Relaxed structures: MgZn3O4

In MgZn3O4, every Mg atom was replaced by Ca or Cd. Each began in the structure of MgZn3O4, and the atoms and the lattice relaxed within its symmetry.

MgZn3O4 (R3m), relaxed in PBE (CP2K):
{"group": "R3m", "cell": {"a": 3.285, "c": 32.014}, "sites": [["Mg", "3a", 0, 0, 0.7489], ["O", "3a", 0, 0, 0.063], ["O", "3a", 0, 0, 0.3128], ["O", "3a", 0, 0, 0.5627], ["O", "3a", 0, 0, 0.812], ["Zn", "3a", 0, 0, 0.0004], ["Zn", "3a", 0, 0, 0.2501], ["Zn", "3a", 0, 0, 0.5]]}

CaZn3O4 (R3m), relaxed in PBEsol (VASP):
{"group": "R3m", "cell": {"a": 3.325, "c": 32.742}, "sites": [["Ca", "3a", 0, 0, 0.2502], ["O", "3a", 0, 0, 0.181], ["O", "3a", 0, 0, 0.4349], ["O", "3a", 0, 0, 0.6897], ["O", "3a", 0, 0, 0.9449], ["Zn", "3a", 0, 0, 0.0045], ["Zn", "3a", 0, 0, 0.4949], ["Zn", "3a", 0, 0, 0.7499]]}

CaZn3O4 (R3m), relaxed in PBE (CP2K):
{"group": "R3m", "cell": {"a": 3.389, "c": 33.204}, "sites": [["Ca", "3a", 0, 0, 0.7495], ["O", "3a", 0, 0, 0.0554], ["O", "3a", 0, 0, 0.3104], ["O", "3a", 0, 0, 0.5651], ["O", "3a", 0, 0, 0.8187], ["Zn", "3a", 0, 0, 0.2502], ["Zn", "3a", 0, 0, 0.505], ["Zn", "3a", 0, 0, 0.9957]]}

CdZn3O4 (R3m), held on the lattice of MgZn3O4, relaxed in PBE (CP2K):
{"group": "R3m", "cell": {"a": 3.285, "c": 32.012}, "sites": [["Cd", "3a", 0, 0, 0.2481], ["O", "3a", 0, 0, 0.1802], ["O", "3a", 0, 0, 0.435], ["O", "3a", 0, 0, 0.6897], ["O", "3a", 0, 0, 0.9452], ["Zn", "3a", 0, 0, 0.0053], ["Zn", "3a", 0, 0, 0.4959], ["Zn", "3a", 0, 0, 0.7505]]}
